Relaxed structures: Ge7S2SeTe4

In Ge7S2SeTe4, one Te atom in 12 (site 4 of 4) was replaced by Sb or Bi. All runs used one cell of 42 atoms, in which the atoms and the lattice relaxed.

Ge7S2SeTe4 (Cm), relaxed in PBEsol (doubtful: the cells may differ in a second way, such as a distortion that only some of them made, so their differences needn't come from the stated change):
{"group": "Cm", "cell": {"a": 7.19, "b": 4.034, "c": 22.971, "beta": 97.0}, "sites": [["Ge", "2a", 0.0508, 0.5, 0.718], ["Ge", "2a", 0.1257, 0, 0.4387], ["Ge", "2a", 0.204, 0.5, 0.1488], ["Ge", "2a", 0.2571, 0, 0.8409], ["Ge", "2a", 0.3295, 0.5, 0.5631], ["Ge", "2a", 0.4203, 0, 0.3027], ["Ge", "2a", 0.4842, 0.5, 0.9951], ["S", "2a", 0.0266, 0.5, 0.4984], ["S", "2a", 0.4517, 0.5, 0.7773], ["Se", "2a", 0.312, 0.5, 0.3678], ["Te", "2a", 0.09, 0, 0.2236], ["Te", "2a", 0.1523, 0.5, 0.9166], ["Te", "2a", 0.2244, 0, 0.6389], ["Te", "2a", 0.3713, 0, 0.0702]]}

Ge7S2SeTe4 (Cm), relaxed in r2SCAN (doubtful: the cells may differ in a second way, such as a distortion that only some of them made, so their differences needn't come from the stated change):
{"group": "Cm", "cell": {"a": 7.736, "b": 4.049, "c": 23.221, "beta": 99.03}, "sites": [["Ge", "2a", 0.027, 0, 0.9974], ["Ge", "2a", 0.101, 0.5, 0.8442], ["Ge", "2a", 0.1743, 0, 0.7184], ["Ge", "2a", 0.2468, 0.5, 0.5654], ["Ge", "2a", 0.3188, 0, 0.4389], ["Ge", "2a", 0.3904, 0.5, 0.3028], ["Ge", "2a", 0.4586, 0, 0.1501], ["S", "2a", 0.3089, 0.5, 0.7753], ["S", "2a", 0.4533, 0.5, 0.496], ["Se", "2a", 0.0383, 0.5, 0.3656], ["Te", "2a", 0.1233, 0, 0.222], ["Te", "2a", 0.1922, 0.5, 0.0693], ["Te", "2a", 0.2609, 0, 0.9168], ["Te", "2a", 0.4063, 0, 0.6379]]}

Ge7S2SeTe4 (Cm), relaxed in HSE06 (doubtful: the cells may differ in a second way, such as a distortion that only some of them made, so their differences needn't come from the stated change):
{"group": "Cm", "cell": {"a": 7.636, "b": 4.043, "c": 23.23, "beta": 99.29}, "sites": [["Ge", "2a", 0.0237, 0, 0.9974], ["Ge", "2a", 0.098, 0.5, 0.8443], ["Ge", "2a", 0.1737, 0, 0.7189], ["Ge", "2a", 0.2449, 0.5, 0.565], ["Ge", "2a", 0.3181, 0, 0.4385], ["Ge", "2a", 0.3894, 0.5, 0.3025], ["Ge", "2a", 0.4557, 0, 0.1498], ["S", "2a", 0.3123, 0.5, 0.7759], ["S", "2a", 0.4565, 0.5, 0.4962], ["Se", "2a", 0.0414, 0.5, 0.3651], ["Te", "2a", 0.1248, 0, 0.2217], ["Te", "2a", 0.1926, 0.5, 0.0693], ["Te", "2a", 0.2609, 0, 0.9171], ["Te", "2a", 0.4079, 0, 0.6383]]}

Sb substituting for Te (site 4 of 4) in Ge7S2SeTe4 (Cm), 1 in 12, relaxed in PBEsol (doubtful: the cells may differ in a second way, such as a distortion that only some of them made, so their differences needn't come from the stated change):
42
Lattice="5.9902 3.4584 0.0012 6.0043 -3.4828 0.0006 -2.0018 -1.1557 -23.5204" pbc="T T T"
Sb 1.989 1.149 -21.81
Te 3.996 -2.326 -21.741
Te 5.988 1.141 -21.741
Ge 7.986 -0.088 -20.227
Ge 0.039 0.023 -20.229
Ge 3.931 0.018 -20.228
Te 2.004 -1.164 -18.144
Te 5.998 -1.165 -18.143
Te 3.999 2.309 -18.148
Ge 1.992 1.15 -16.565
Ge 4 -2.325 -16.549
Ge 5.991 1.144 -16.548
Se 0.001 0.001 -14.69
Se 3.998 -0.009 -14.691
Se 7.996 -0.016 -14.691
Ge 1.997 -1.168 -13.326
Ge 5.992 -1.169 -13.326
Ge 3.991 2.304 -13.325
S 4.004 -2.325 -11.594
S 5.993 1.147 -11.593
S 2.002 1.156 -11.592
Ge -0.007 -0.004 -10.402
Ge 3.993 -0.005 -10.401
Ge 7.996 -0.022 -10.401
Te 2.003 -1.16 -8.364
Te 6.001 -1.168 -8.364
Te 3.995 2.307 -8.367
Ge 3.998 -2.324 -6.766
Ge 5.991 1.142 -6.766
Ge 1.993 1.151 -6.769
S 0.004 0.002 -5.054
S 4.005 -0.013 -5.053
S 7.995 -0.008 -5.052
Ge 1.998 -1.168 -3.876
Ge 5.991 -1.169 -3.875
Ge 3.998 2.308 -3.84
Te 4.004 -2.314 -1.863
Te 1.991 1.15 -1.861
Te 6.002 1.142 -1.862
Ge 8.042 -0.05 -0.258
Ge 3.992 0.048 -0.258
Ge 5.941 3.43 -0.258

Sb substituting for Te (site 4 of 4) in Ge7S2SeTe4 (Cm), 1 in 12, relaxed in r2SCAN (doubtful: it relaxed to a cell whose proportions differ from the given one's by over 8%):
42
Lattice="6.0138 3.4721 0.0007 6.0054 -3.4576 0.0003 -2.0077 -1.1591 -25.6644" pbc="T T T"
Sb 2.011 1.161 -23.82
Te 4.01 -2.301 -23.682
Te 6.018 1.166 -23.681
Ge 8.021 -0.059 -22.267
Ge 0.074 0.043 -22.266
Ge 3.951 0.046 -22.268
Te 1.994 -1.157 -19.717
Te 6 -1.153 -19.717
Te 4.001 2.31 -19.716
Ge 3.997 -2.309 -18.208
Ge 1.998 1.154 -18.204
Ge 6.004 1.159 -18.207
Se -0.01 -0.006 -15.91
Se 3.994 -0.002 -15.909
Se 8.001 0.002 -15.909
Ge 1.99 -1.159 -14.618
Ge 5.996 -1.155 -14.618
Ge 3.997 2.308 -14.617
S 3.995 -2.313 -12.491
S 1.999 1.154 -12.492
S 6 1.159 -12.491
Ge -0.014 -0.008 -11.377
Ge 3.995 0.002 -11.377
Ge 8.004 0.002 -11.376
Te 1.999 -1.154 -9.043
Te 6.006 -1.149 -9.043
Te 4.006 2.313 -9.048
Ge 4.001 -2.308 -7.515
Ge 2.003 1.157 -7.514
Ge 6.007 1.161 -7.515
S 0.012 0.007 -5.349
S 4.009 -0.001 -5.349
S 8.009 0.015 -5.348
Ge 2.006 -1.148 -4.248
Ge 6.014 -1.146 -4.247
Ge 4.011 2.316 -4.224
Te 4.012 -2.298 -1.941
Te 2.012 1.162 -1.941
Te 6.021 1.166 -1.94
Ge 8.073 -0.011 -0.412
Ge 4.019 0.068 -0.412
Ge 5.975 3.45 -0.412

Bi substituting for Te (site 4 of 4) in Ge7S2SeTe4 (Cm), 1 in 12, relaxed in PBEsol (doubtful: the cells may differ in a second way, such as a distortion that only some of them made, so their differences needn't come from the stated change):
42
Lattice="5.9999 3.464 0.001 6.0127 -3.4862 0.0005 -2.0044 -1.1573 -23.5745" pbc="T T T"
Bi 1.995 1.152 -21.853
Te 4.003 -2.327 -21.775
Te 5.999 1.144 -21.774
Ge -0.006 -0.003 -20.234
Ge 3.987 -0.008 -20.231
Ge 8 -0.029 -20.23
Te 2.006 -1.166 -18.159
Te 6.006 -1.166 -18.159
Te 4.003 2.311 -18.16
Ge 4.006 -2.326 -16.564
Ge 6.001 1.146 -16.563
Ge 1.993 1.151 -16.583
Se 0.006 0.003 -14.711
Se 4.002 -0.006 -14.713
Se 8.008 -0.017 -14.712
Ge 2.002 -1.168 -13.35
Ge 6.002 -1.168 -13.349
Ge 4 2.309 -13.349
S 4.008 -2.327 -11.618
S 6.001 1.148 -11.617
S 2.005 1.158 -11.616
Ge -0.005 -0.003 -10.429
Ge 3.999 -0.007 -10.429
Ge 8.006 -0.02 -10.429
Te 2.005 -1.161 -8.392
Te 6.01 -1.17 -8.392
Te 4 2.309 -8.392
Ge 4.003 -2.326 -6.797
Ge 6 1.144 -6.796
Ge 1.995 1.152 -6.797
S 0.002 0.001 -5.082
S 4.01 -0.009 -5.079
S 8.01 -0.009 -5.079
Ge 2.001 -1.168 -3.906
Ge 6.002 -1.17 -3.906
Ge 4.003 2.311 -3.881
Te 4.009 -2.324 -1.894
Te 6.004 1.148 -1.893
Te 2.002 1.156 -1.893
Ge -0.025 -0.015 -0.297
Ge 3.997 0.021 -0.296
Ge 8.03 -0.035 -0.295

Bi substituting for Te (site 4 of 4) in Ge7S2SeTe4 (Cm), 1 in 12, relaxed in r2SCAN (doubtful: it relaxed to a cell whose proportions differ from the given one's by over 8%):
42
Lattice="6.0251 3.4786 0.0011 6.0163 -3.4633 0.0005 -2.0127 -1.162 -25.7676" pbc="T T T"
Bi 2.012 1.162 -23.902
Te 4.016 -2.306 -23.727
Te 6.027 1.168 -23.727
Ge 0.029 0.017 -22.295
Ge 4 0.022 -22.297
Ge 8.035 -0.01 -22.297
Te 1.995 -1.164 -19.764
Te 6.006 -1.154 -19.763
Te 4.009 2.314 -19.767
Ge 4.002 -2.315 -18.253
Ge 2 1.154 -18.26
Ge 6.012 1.16 -18.253
Se 0.006 0.004 -15.963
Se 4.002 -0.013 -15.963
Se 8.006 0.009 -15.962
Ge 1.996 -1.159 -14.681
Ge 6.01 -1.155 -14.68
Ge 4.005 2.312 -14.658
S 4.002 -2.38 -12.545
S 2.065 1.192 -12.548
S 5.956 1.192 -12.544
Ge -0.077 -0.044 -11.428
Ge 8.081 -0.03 -11.428
Ge 4.005 0.072 -11.428
Te 2.003 -1.156 -9.07
Te 6.017 -1.151 -9.069
Te 4.014 2.318 -9.12
Ge 4.009 -2.307 -7.56
Ge 2.002 1.156 -7.556
Ge 6.022 1.162 -7.56
S 0.026 0.015 -5.393
S 4.011 -0.011 -5.39
S 8.012 0.016 -5.39
Ge 6.027 -1.151 -4.288
Ge 2.008 -1.147 -4.289
Ge 4.012 2.316 -4.283
Te 4.018 -2.311 -1.984
Te 2.021 1.167 -1.989
Te 6.024 1.172 -1.984
Ge -0.027 -0.016 -0.459
Ge 4.024 0.05 -0.46
Ge 8.072 -0.003 -0.46
